Relaxed structures: AuRhO2

Shear strain was applied to AuRhO2 between [1-100] and [0001]. The strain is the decrease of the right angle between them, in hundredths of a radian. Indices refer to the conventional cell of the ordered crystal (R-3m). Only the atoms relaxed in the strained cells.

AuRhO2 (R-3m), relaxed in HSE06 (VASP) (doubtful: two programs disagree under PBEsol):
{"group": "R-3m", "cell": {"a": 3.095, "c": 18.236}, "sites": [["Au", "3a", 0, 0, 0], ["O", "6c", 0, 0, 0.1128], ["Rh", "3b", 0, 0, 0.5]]}

AuRhO2 (R-3m), relaxed in BLYP (SIESTA):
{"group": "R-3m", "cell": {"a": 3.184, "c": 18.851}, "sites": [["Au", "3a", 0, 0, 0], ["O", "6c", 0, 0, 0.1135], ["Rh", "3b", 0, 0, 0.5]]}

AuRhO2 (R-3m), +1.8% shear strain between [1-100] and [0001], relaxed in HSE06 (VASP):
{"group": "C2/m", "cell": {"a": 5.361, "b": 3.095, "c": 6.306, "beta": 105.43}, "sites": [["Au", "2a", 0, 0, 0], ["O", "4i", 0.1157, 0, 0.3384], ["Rh", "2d", 0, 0.5, 0.5]]}

AuRhO2 (R-3m), +1.8% shear strain between [1-100] and [0001], relaxed in PBEsol (VASP):
{"group": "C2/m", "cell": {"a": 5.315, "b": 3.068, "c": 6.328, "beta": 105.22}, "sites": [["Au", "2a", 0, 0, 0], ["O", "4i", 0.1153, 0, 0.3373], ["Rh", "2d", 0, 0.5, 0.5]]}

AuRhO2 (R-3m), +1.8% shear strain between [1-100] and [0001], relaxed in r2SCAN (VASP):
{"group": "C2/m", "cell": {"a": 5.369, "b": 3.1, "c": 6.351, "beta": 105.34}, "sites": [["Au", "2a", 0, 0, 0], ["O", "4i", 0.1152, 0, 0.337], ["Rh", "2d", 0, 0.5, 0.5]]}

AuRhO2 (R-3m), +1.8% shear strain between [1-100] and [0001], relaxed in BLYP (SIESTA):
{"group": "C2/m", "cell": {"a": 5.515, "b": 3.184, "c": 6.516, "beta": 105.35}, "sites": [["Au", "2a", 0, 0, 0], ["O", "4i", 0.1163, 0, 0.3404], ["Rh", "2d", 0, 0.5, 0.5]]}

AuRhO2 (R-3m), +3.6% shear strain between [1-100] and [0001], relaxed in HSE06 (VASP):
{"group": "C2/m", "cell": {"a": 5.362, "b": 3.095, "c": 6.275, "beta": 104.47}, "sites": [["Au", "2a", 0, 0, 0], ["O", "4i", 0.1186, 0, 0.3383], ["Rh", "2d", 0, 0.5, 0.5]]}

AuRhO2 (R-3m), +3.6% shear strain between [1-100] and [0001], relaxed in PBEsol (VASP):
{"group": "C2/m", "cell": {"a": 5.315, "b": 3.068, "c": 6.298, "beta": 104.27}, "sites": [["Au", "2a", 0, 0, 0], ["O", "4i", 0.1182, 0, 0.3372], ["Rh", "2d", 0, 0.5, 0.5]]}

AuRhO2 (R-3m), +3.6% shear strain between [1-100] and [0001], relaxed in r2SCAN (VASP):
{"group": "C2/m", "cell": {"a": 5.37, "b": 3.1, "c": 6.32, "beta": 104.38}, "sites": [["Au", "2a", 0, 0, 0], ["O", "4i", 0.1181, 0, 0.3369], ["Rh", "2d", 0, 0.5, 0.5]]}

AuRhO2 (R-3m), +3.6% shear strain between [1-100] and [0001], relaxed in BLYP (SIESTA):
{"group": "C2/m", "cell": {"a": 5.516, "b": 3.184, "c": 6.484, "beta": 104.4}, "sites": [["Au", "2a", 0, 0, 0], ["O", "4i", 0.119, 0, 0.3403], ["Rh", "2d", 0, 0.5, 0.5]]}

AuRhO2 (R-3m), +5.4% shear strain between [1-100] and [0001], relaxed in HSE06 (VASP) (doubtful: two programs disagree under PBEsol):
{"group": "C2/m", "cell": {"a": 5.363, "b": 3.095, "c": 6.245, "beta": 103.51}, "sites": [["Au", "2a", 0, 0, 0], ["O", "4i", 0.1214, 0, 0.3381], ["Rh", "2d", 0, 0.5, 0.5]]}

AuRhO2 (R-3m), +5.4% shear strain between [1-100] and [0001], relaxed in PBEsol (VASP) (doubtful: two programs disagree under PBEsol):
{"group": "C2/m", "cell": {"a": 5.316, "b": 3.068, "c": 6.268, "beta": 103.3}, "sites": [["Au", "2a", 0, 0, 0], ["O", "4i", 0.121, 0, 0.3371], ["Rh", "2d", 0, 0.5, 0.5]]}

AuRhO2 (R-3m), +5.4% shear strain between [1-100] and [0001], relaxed in r2SCAN (VASP) (doubtful: two programs disagree under PBEsol):
{"group": "C2/m", "cell": {"a": 5.371, "b": 3.1, "c": 6.29, "beta": 103.42}, "sites": [["Au", "2a", 0, 0, 0], ["O", "4i", 0.121, 0, 0.3367], ["Rh", "2d", 0, 0.5, 0.5]]}

AuRhO2 (R-3m), +5.4% shear strain between [1-100] and [0001], relaxed in BLYP (SIESTA):
{"group": "C2/m", "cell": {"a": 5.517, "b": 3.184, "c": 6.454, "beta": 103.44}, "sites": [["Au", "2a", 0, 0, 0], ["O", "4i", 0.1218, 0, 0.3402], ["Rh", "2d", 0, 0.5, 0.5]]}
